Computed properties of V2TaMn3 (P4/mmm)

This crystal was derived from Ti2TaMn3 (P4/mmm) by replacing Ti by V.

Method
The geometry is from PBEsol (VASP, 500 eV cutoff) under symmetry constraints. Single-point runs followed with r2SCAN (Quantum ESPRESSO) and MN12-L (VASP). Values from the machine-learned potential MACE-MPA-0 follow a separate relaxation.

Computing times, on virtual CPUs of a shared Intel Xeon server
Method | k-points | One run
PBEsol (VASP) | 12×12×4 | not given
r2SCAN (Quantum ESPRESSO) | 12×12×4 | 6.1 min on 6 CPUs
MN12-L (VASP) | 12×12×4 | not given
MACE-MPA-0 | n/a | under 1 s on 1 CPU
One run is the wall time to compute the 6-atom cell from scratch, at fixed geometry with those k-points, plus any analysis of its bands, orbitals and charges, which differs between methods.

The properties listed below are for a state with no moment on Mn. The formation energy's elemental references include antiferromagnetic fcc Mn. MN12-L is a nonseparable meta-GGA of the Minnesota family, fitted to molecules and solids. The density of states is a broadened average over interpolated bands, and can be 20% or more from the value at the Fermi level itself.

Structure
The crystal is tetragonal (P4/mmm). Its primitive cell in extended XYZ format, in Å:
6
Lattice="2.9046 0 0 0 2.9046 0 0 0 8.7291" pbc="T T T"
V 0 0 2.959
V 0 0 5.77
Mn 1.452 1.452 4.365
Mn 1.452 1.452 1.57
Mn 1.452 1.452 7.16
Ta 0 0 0

Properties
Property | Method and value
Formation energy (eV/atom) | PBEsol gives −0.272, MACE-MPA-0 gives −0.270
Volume per atom (Å³) | PBEsol gives 12.27, MACE-MPA-0 gives 12.84
Bulk modulus (GPa) | MACE-MPA-0 gives 248
Density of states at E_F (states/eV per atom) | PBEsol gives 0.36, r2SCAN gives 0.29, MN12-L gives 0.26

It has no band gap in PBEsol, and the states at the Fermi level are mainly Mn d.

Stability
At 0 K, MACE-MPA-0 finds no imaginary vibration in a supercell of 24 atoms.